Relaxed structures: LaCo2Si2

In LaCo2Si2, every La atom was replaced by Sc, Y or Hf. Each began in the structure of LaCo2Si2, and the atoms and the lattice relaxed within its symmetry.

LaCo2Si2 (I4/mmm), relaxed in PBEsol (VASP):
{"group": "I4/mmm", "cell": {"a": 3.929, "c": 10.083}, "sites": [["Co", "4d", 0, 0.5, 0.25], ["La", "2a", 0, 0, 0], ["Si", "4e", 0, 0, 0.3627]]}

LaCo2Si2 (I4/mmm), relaxed in revPBE (GPAW):
{"group": "I4/mmm", "cell": {"a": 4.015, "c": 10.215}, "sites": [["Co", "4d", 0, 0.5, 0.25], ["La", "2a", 0, 0, 0], ["Si", "4e", 0, 0, 0.3626]]}

LaCo2Si2 (I4/mmm), relaxed in PBE (CP2K):
{"group": "I4/mmm", "cell": {"a": 3.975, "c": 10.258}, "sites": [["Co", "4d", 0, 0.5, 0.25], ["La", "2a", 0, 0, 0], ["Si", "4e", 0, 0, 0.362]]}

ScCo2Si2 (I4/mmm), relaxed in PBEsol (VASP):
{"group": "I4/mmm", "cell": {"a": 3.729, "c": 9.534}, "sites": [["Co", "4d", 0, 0.5, 0.25], ["Sc", "2a", 0, 0, 0], ["Si", "4e", 0, 0, 0.376]]}

HfCo2Si2 (I4/mmm), relaxed in revPBE (GPAW):
{"group": "I4/mmm", "cell": {"a": 3.759, "c": 9.662}, "sites": [["Co", "4d", 0, 0.5, 0.25], ["Hf", "2a", 0, 0, 0], ["Si", "4e", 0, 0, 0.3789]]}

HfCo2Si2 (I4/mmm), relaxed in TPSS (VASP):
{"group": "I4/mmm", "cell": {"a": 3.697, "c": 9.544}, "sites": [["Co", "4d", 0, 0.5, 0.25], ["Hf", "2a", 0, 0, 0], ["Si", "4e", 0, 0, 0.3791]]}

YCo2Si2 (I4/mmm), held on the lattice of LaCo2Si2, relaxed in PBEsol (VASP):
{"group": "I4/mmm", "cell": {"a": 3.929, "c": 10.082}, "sites": [["Co", "4d", 0, 0.5, 0.25], ["Si", "4e", 0, 0, 0.3677], ["Y", "2a", 0, 0, 0]]}
